Na2V2O3F2 (C2/m)

The starting structure is that of K2Al2O3F2 (C2/m), with Al replaced by V, and K replaced by Na.

Method
VASP relaxed the atoms and the lattice in PBE+U, with PBE PAW potentials (O, F, Na_pv, V_pv), a 520 eV cutoff, Gaussian smearing of 0.05 eV, U = 3.25 eV on V d and 3×3×4 k-points along the computed cell's own vectors. r2SCAN was run once at that geometry, with no U, from the same starting spins. The spins are collinear and spin–orbit coupling is left out, so no moment has an orbital part. An atom's moment is the part within a sphere round it, so the atoms' moments needn't add up to the cell's. In a test, such moments on V to Ni lay typically 0.2 to 0.4 μB from measured ordered moments. In a test, a search of spin orders like the one below ended with antiparallel spins for three in four known antiferromagnets, and with parallel ones for seven in eight ferromagnets.

Computing times, on virtual CPUs of a shared server
Method | k-points | Work | Runs | Total CPU time
PBE+U (VASP) | 3×3×4 | 1 cell of 18 atoms, relaxed | 8 | 2.7 h
r2SCAN (VASP) | 3×3×4 | 1 cell of 18 atoms, fixed geometry | 1 | 46 min
A total includes any relaxation, mostly from another method's geometry, and further runs for band edges, spin states, other properties or references, whose cells and meshes can differ.

A machine-learned potential finds that the relaxed structure, once disturbed, distorts and gains about 37 meV per atom or more. The PBE+U formation energy is against the pure elements, each relaxed by the same method but with no U on V. It includes the fitted corrections of Wang et al. (2021) that the Materials Project uses: −0.687 eV for each O, −0.462 eV for each F and −1.700 eV for each V. In a test on known compounds, such values lay typically 0.05 eV per atom from measured enthalpies, and over 0.18 in one case of ten. It doesn't show whether the crystal is stable against other compounds.

Results
Property | Method and value
Net spin moment of the 18-atom cell | PBE+U gives 0.00 μB, r2SCAN gives 0.00 μB
Formation energy | PBE+U gives −2.468 eV/atom
Volume | PBE+U gives 16.20 Å³ per atom

In PBE+U the state given has antiparallel spins that cancel, and a gap at the computed k-points. Its spins started with sizes of 3 μB on V. The crystal was first relaxed from a start with parallel spins, and two other patterns of signs were then tried at that geometry. The lower lay 1 meV per atom of V below the first state, so it was relaxed in its turn and is the one given. The first had parallel spins, with a net moment of 8.00 μB for this cell. So small a difference leaves the true order open. The relaxation kept the symmetry of the atoms and their starting spins. Any distortions of under 0.02 Å were then averaged out.

Structure
The crystal is monoclinic (C2/m). Its 18-atom cell in fractional coordinates:
a, b, c = 7.353, 7.353, 5.766 Å; α, β, γ = 91.76°, 91.76°, 69.45°
O 0.5 0 0
O 0.8887 0.8887 0.7221
O 0.3058 0.6942 0
O 0 0.5 0
O 0.6942 0.3058 0
O 0.1113 0.1113 0.2779
F 0.4747 0.8054 0.4566
F 0.1946 0.5253 0.5434
F 0.8054 0.4747 0.4566
F 0.5253 0.1946 0.5434
Na 0.7908 0.7908 0.368
Na 0.5854 0.5854 0.7516
Na 0.4146 0.4146 0.2484
Na 0.2092 0.2092 0.632
V 0.334 0.9101 0.1678
V 0.0899 0.666 0.8322
V 0.9101 0.334 0.1678
V 0.666 0.0899 0.8322

Spin moments in μB, in the same order of atoms:
PBE+U: 0.00 0.00 −0.02 0.00 0.02 0.00 0.01 0.01 −0.01 −0.01 0.00 0.00 0.00 0.00 1.84 1.84 −1.84 −1.84
r2SCAN: 0.00 0.00 −0.02 0.00 0.02 0.00 0.02 0.02 −0.02 −0.02 0.00 0.00 0.00 0.00 1.75 1.75 −1.75 −1.75